Relaxed structures: TiMoN2

In TiMoN2, every Ti atom was replaced by Cr, Zr or Hf. Each began in the structure of TiMoN2, and the atoms and the lattice relaxed within its symmetry.

TiMoN2 (P4/mmm), unstable to distortion according to a learned potential, relaxed in optB88-vdW (SIESTA):
{"group": "P4/mmm", "cell": {"a": 3.041, "c": 4.321}, "sites": [["Mo", "1d", 0.5, 0.5, 0.5], ["N", "1b", 0, 0, 0.5], ["N", "1c", 0.5, 0.5, 0], ["Ti", "1a", 0, 0, 0]]}

CrMoN2 (P4/mmm), spin-polarized, unstable to distortion according to a learned potential, relaxed in optB88-vdW (SIESTA):
{"group": "P4/mmm", "cell": {"a": 3.029, "c": 4.245}, "sites": [["Cr", "1a", 0, 0, 0], ["Mo", "1d", 0.5, 0.5, 0.5], ["N", "1b", 0, 0, 0.5], ["N", "1c", 0.5, 0.5, 0]]}

ZrMoN2 (P4/mmm), unstable to distortion according to a learned potential, relaxed in optB88-vdW (SIESTA):
{"group": "P4/mmm", "cell": {"a": 3.166, "c": 4.503}, "sites": [["Mo", "1d", 0.5, 0.5, 0.5], ["N", "1b", 0, 0, 0.5], ["N", "1c", 0.5, 0.5, 0], ["Zr", "1a", 0, 0, 0]]}

HfMoN2 (P4/mmm), unstable to distortion according to a learned potential, relaxed in optB88-vdW (SIESTA):
{"group": "P4/mmm", "cell": {"a": 3.144, "c": 4.484}, "sites": [["Hf", "1a", 0, 0, 0], ["Mo", "1d", 0.5, 0.5, 0.5], ["N", "1b", 0, 0, 0.5], ["N", "1c", 0.5, 0.5, 0]]}

HfMoN2 (P4/mmm), held on the lattice of TiMoN2, relaxed in PBEsol (VASP):
{"group": "P4/mmm", "cell": {"a": 3.001, "c": 4.263}, "sites": [["Hf", "1a", 0, 0, 0], ["Mo", "1d", 0.5, 0.5, 0.5], ["N", "1b", 0, 0, 0.5], ["N", "1c", 0.5, 0.5, 0]]}

HfMoN2 (P4/mmm), held on the lattice of TiMoN2, relaxed in optB88-vdW (SIESTA):
{"group": "P4/mmm", "cell": {"a": 3.041, "c": 4.321}, "sites": [["Hf", "1a", 0, 0, 0], ["Mo", "1d", 0.5, 0.5, 0.5], ["N", "1b", 0, 0, 0.5], ["N", "1c", 0.5, 0.5, 0]]}
